Relaxed structures: AuAg12In3

A uniaxial stress strained AuAg12In3 along [010]. Positive strain is tensile. Indices refer to the conventional cell of the ordered crystal (Pmmm). On the cubic axes of the simpler crystal in which In and Au aren't told apart, [010] is of the type <110>. The atoms and the rest of the lattice relaxed, so that the only stress is the imposed one.

AuAg12In3 (Pmmm), relaxed in PBEsol (VASP):
{"group": "Pmmm", "cell": {"a": 4.124, "b": 5.837, "c": 11.612}, "sites": [["Ag", "1a", 0, 0, 0], ["Ag", "1c", 0, 0, 0.5], ["Ag", "2r", 0, 0.5, 0.2476], ["Ag", "4v", 0.5, 0.2499, 0.3742], ["Ag", "4v", 0.5, 0.2533, 0.1227], ["Au", "1e", 0, 0.5, 0], ["In", "1g", 0, 0.5, 0.5], ["In", "2q", 0, 0, 0.247]]}

AuAg12In3 (Pmmm), -0.8% uniaxial strain along [010], relaxed in r2SCAN (VASP):
{"group": "Pmmm", "cell": {"a": 4.19, "b": 5.866, "c": 11.773}, "sites": [["Ag", "1a", 0, 0, 0], ["Ag", "1c", 0, 0, 0.5], ["Ag", "2r", 0, 0.5, 0.2473], ["Ag", "4v", 0.5, 0.2499, 0.3743], ["Ag", "4v", 0.5, 0.2529, 0.1227], ["Au", "1e", 0, 0.5, 0], ["In", "1g", 0, 0.5, 0.5], ["In", "2q", 0, 0, 0.2473]]}

AuAg12In3 (Pmmm), -0.8% uniaxial strain along [010], relaxed in PBEsol (VASP):
{"group": "Pmmm", "cell": {"a": 4.142, "b": 5.79, "c": 11.629}, "sites": [["Ag", "1a", 0, 0, 0], ["Ag", "1c", 0, 0, 0.5], ["Ag", "2r", 0, 0.5, 0.2473], ["Ag", "4v", 0.5, 0.2499, 0.3742], ["Ag", "4v", 0.5, 0.253, 0.1227], ["Au", "1e", 0, 0.5, 0], ["In", "1g", 0, 0.5, 0.5], ["In", "2q", 0, 0, 0.247]]}

AuAg12In3 (Pmmm), +0.8% uniaxial strain along [010], relaxed in r2SCAN (VASP):
{"group": "Pmmm", "cell": {"a": 4.162, "b": 5.96, "c": 11.719}, "sites": [["Ag", "1a", 0, 0, 0], ["Ag", "1c", 0, 0, 0.5], ["Ag", "2r", 0, 0.5, 0.2478], ["Ag", "4v", 0.5, 0.2499, 0.3741], ["Ag", "4v", 0.5, 0.2536, 0.1228], ["Au", "1e", 0, 0.5, 0], ["In", "1g", 0, 0.5, 0.5], ["In", "2q", 0, 0, 0.2472]]}

AuAg12In3 (Pmmm), +0.8% uniaxial strain along [010], relaxed in PBEsol (VASP):
{"group": "Pmmm", "cell": {"a": 4.108, "b": 5.883, "c": 11.593}, "sites": [["Ag", "1a", 0, 0, 0], ["Ag", "1c", 0, 0, 0.5], ["Ag", "2r", 0, 0.5, 0.2478], ["Ag", "4v", 0.5, 0.2499, 0.3742], ["Ag", "4v", 0.5, 0.2537, 0.1227], ["Au", "1e", 0, 0.5, 0], ["In", "1g", 0, 0.5, 0.5], ["In", "2q", 0, 0, 0.2469]]}

AuAg12In3 (Pmmm), +1.6% uniaxial strain along [010], relaxed in r2SCAN (VASP):
{"group": "Pmmm", "cell": {"a": 4.149, "b": 6.007, "c": 11.694}, "sites": [["Ag", "1a", 0, 0, 0], ["Ag", "1c", 0, 0, 0.5], ["Ag", "2r", 0, 0.5, 0.2479], ["Ag", "4v", 0.5, 0.25, 0.3741], ["Ag", "4v", 0.5, 0.2539, 0.1228], ["Au", "1e", 0, 0.5, 0], ["In", "1g", 0, 0.5, 0.5], ["In", "2q", 0, 0, 0.2472]]}

AuAg12In3 (Pmmm), +1.6% uniaxial strain along [010], relaxed in PBEsol (VASP):
{"group": "Pmmm", "cell": {"a": 4.091, "b": 5.93, "c": 11.575}, "sites": [["Ag", "1a", 0, 0, 0], ["Ag", "1c", 0, 0, 0.5], ["Ag", "2r", 0, 0.5, 0.2479], ["Ag", "4v", 0.5, 0.2499, 0.3741], ["Ag", "4v", 0.5, 0.2541, 0.1227], ["Au", "1e", 0, 0.5, 0], ["In", "1g", 0, 0.5, 0.5], ["In", "2q", 0, 0, 0.2468]]}

AuAg12In3 (Pmmm), +1.6% uniaxial strain along [010], other dimensions held, relaxed in r2SCAN (VASP):
{"group": "Pmmm", "cell": {"a": 4.176, "b": 6.007, "c": 11.747}, "sites": [["Ag", "1a", 0, 0, 0], ["Ag", "1c", 0, 0, 0.5], ["Ag", "2r", 0, 0.5, 0.2476], ["Ag", "4v", 0.5, 0.2501, 0.3741], ["Ag", "4v", 0.5, 0.2538, 0.1227], ["Au", "1e", 0, 0.5, 0], ["In", "1g", 0, 0.5, 0.5], ["In", "2q", 0, 0, 0.2473]]}

AuAg12In3 (Pmmm), +1.6% uniaxial strain along [010], other dimensions held, relaxed in PBEsol (VASP):
{"group": "Pmmm", "cell": {"a": 4.125, "b": 5.93, "c": 11.611}, "sites": [["Ag", "1a", 0, 0, 0], ["Ag", "1c", 0, 0, 0.5], ["Ag", "2r", 0, 0.5, 0.2477], ["Ag", "4v", 0.5, 0.2499, 0.3741], ["Ag", "4v", 0.5, 0.2541, 0.1226], ["Au", "1e", 0, 0.5, 0], ["In", "1g", 0, 0.5, 0.5], ["In", "2q", 0, 0, 0.2468]]}
